Orthorhombic CuNi3Ag2Sn2 from first principles

This crystal was built from PdNi3Ag2Sn2 (Pm; itself made from Ag3Sn by substitution) by replacing Pd by Cu.

Method
Structure relaxed by PBE in the program VASP. Relaxed separately: the machine-learned potential SevenNet-l3i5.

Computing times, on virtual CPUs of a shared server
Method | k-points | One run
PBE (VASP) | 8×8×6 | 2.5 min on 6 CPUs
r2SCAN (VASP) | 8×8×6 | 9.1 min on 4 CPUs
SevenNet-l3i5 | n/a | under 1 s on 1 CPU
One run is the wall time to compute the 8-atom cell from scratch, at fixed geometry with those k-points, plus any analysis of its bands, orbitals and charges, which differs between methods.

The cell's proportions changed by 33% as it relaxed. The density of states is a broadened average over interpolated bands, and can be 20% or more from the value at the Fermi level itself. The properties listed below are for a state with no moment on Ni.

Structure
The crystal is orthorhombic (Pmm2). Its primitive cell in POSCAR format:
CuNi3Ag2Sn2
1.0
-0.0168 4.1491 0
0 0 -4.2071
-6.9987 -0.0284 0
Ni Cu Ag Sn
3 1 2 2
Direct
0.25 0 0.7363
0.75 0.5 0.7349
0.75 0.5 0.273
0.75 0 0.517
0.25 0.5 0.9903
0.25 0 0.2583
0.75 0 0.9728
0.25 0.5 0.5175

Stability
At 0 K, SevenNet-l3i5 finds a vibration that is very soft or unstable.

Properties
Property | Method and value
Formation energy (eV/atom) | PBE gives −0.017, SevenNet-l3i5 gives −0.069
Volume per atom (Å³) | PBE gives 15.27, SevenNet-l3i5 gives 15.16
Bulk modulus (GPa) | SevenNet-l3i5 gives 122
Density of states at E_F (states/eV per atom) | PBE gives 0.54

It has no band gap in PBE, and the states at the Fermi level are mainly Ni d.